Relaxed structures: SiO2

One point defect at a time was put into SiO2: O vacancy (site 1 of 3); O vacancy (site 2 of 3); O vacancy (site 3 of 3). The perfect cell has 30 atoms. Its lattice was held, and the atoms relaxed.

SiO2 (I-4m2), relaxed in PBEsol (VASP):
{"group": "I-4m2", "cell": {"a": 7.221, "c": 12.174}, "sites": [["O", "4e", 0, 0, 0.2671], ["O", "8h", 0.1839, 0.3161, 0.75], ["O", "8i", 0, 0.1826, 0.9213], ["Si", "2a", 0, 0, 0], ["Si", "8i", 0, 0.2058, 0.7879]]}

A neutral O vacancy (site 1 of 3) in SiO2 (I-4m2), 30-atom cell, relaxed in PBEsol (VASP):
29
Lattice="-3.6103 3.6103 -6.0869 3.6103 -3.6103 -6.0869 -7.2207 -7.2207 0" pbc="T T T"
Si -7.182 -7.109 -12.01
Si -7.24 -5.789 -9.796
Si 0.013 -1.485 -9.55
O -5.881 -4.961 -9.383
O -3.603 -3.617 -9.387
O -1.305 -2.314 -9.111
O 1.348 -2.24 -9.036
O -0.042 0.028 -8.931
Si -5.109 -3.666 -8.762
Si -2.13 -3.64 -8.69
O -4.949 -3.698 -7.124
O -2.326 -3.664 -7.067
O -9.496 -3.555 -6.968
O 2.326 -3.487 -6.919
Si -3.653 -3.646 -6.117
O -3.686 -4.948 -5.133
O -3.599 -2.324 -5.144
O -3.561 2.299 -5.091
Si -3.626 -5.104 -3.505
Si -3.592 -2.122 -3.512
O -4.897 -8.497 -3.153
O -2.301 -5.932 -3.086
O -4.955 -1.361 -3.081
O -0.004 -0.029 -3.145
O -4.954 -5.863 -2.979
O -2.32 -1.274 -2.957
O -3.557 -3.612 -2.849
Si -5.715 -7.223 -2.526
Si -1.484 0.034 -2.464

A neutral O vacancy (site 2 of 3) in SiO2 (I-4m2), 30-atom cell, relaxed in PBEsol (VASP):
29
Lattice="-3.6103 3.6103 -6.0869 3.6103 -3.6103 -6.0869 -7.2207 -7.2207 0" pbc="T T T"
Si 0 0 -12.106
Si -7.318 -5.719 -9.523
Si 0.097 -1.501 -9.523
O -3.61 -3.61 -9.351
O -5.977 -4.915 -9.082
O -1.244 -2.306 -9.082
O 0 0 -8.866
Si -5.125 -3.586 -8.7
Si -2.096 -3.635 -8.7
O -2.293 -3.716 -7.081
O -4.927 -3.505 -7.081
O 2.308 -3.702 -7.005
O -9.529 -3.519 -7.005
Si -3.61 -3.61 -6.124
O -3.733 -4.926 -5.168
O -3.488 -2.295 -5.168
O -3.716 -9.515 -5.062
O -3.505 2.294 -5.062
Si -3.717 -5.109 -3.544
Si -3.504 -2.112 -3.544
O -5.085 -5.896 -3.109
O -2.374 -5.919 -3.118
O -4.846 -1.302 -3.118
O -2.135 -1.325 -3.109
O -5.077 -8.539 -3.008
O -2.143 1.319 -3.008
O -3.61 -3.61 -2.886
Si -5.936 -7.2 -2.568
Si -1.284 -0.021 -2.568

A neutral O vacancy (site 3 of 3) in SiO2 (I-4m2), 30-atom cell, relaxed in PBEsol (VASP):
29
Lattice="-3.6103 3.6103 -6.0869 3.6103 -3.6103 -6.0869 -7.2207 -7.2207 0" pbc="T T T"
Si 0.008 -1.435 -9.565
Si -7.447 -5.605 -9.547
O -3.632 -3.665 -9.328
O -6.087 -4.816 -9.084
O -1.299 -2.306 -9.147
O -0.155 0.077 -8.916
Si -5.122 -3.581 -8.658
Si -2.13 -3.618 -8.68
O -9.461 -3.694 -7.069
O -2.294 -3.592 -7.054
O 2.355 -3.568 -7.073
O -4.932 -3.6 -7.035
Si -3.605 -3.605 -6.087
O -3.694 -9.461 -5.105
O -3.6 -4.932 -5.139
O -3.592 -2.294 -5.12
O -3.568 2.355 -5.101
Si -3.581 -5.122 -3.516
Si -3.618 -2.13 -3.494
O 0.077 -0.155 -3.258
O -4.816 -6.087 -3.089
O -2.186 -5.796 -3.043
O -4.957 -1.347 -3.043
O -2.306 -1.299 -3.027
O -2.238 1.373 -3.043
O -3.665 -3.632 -2.846
Si -5.605 -7.447 -2.626
Si -1.435 0.008 -2.609
Si -7.177 -7.177 0
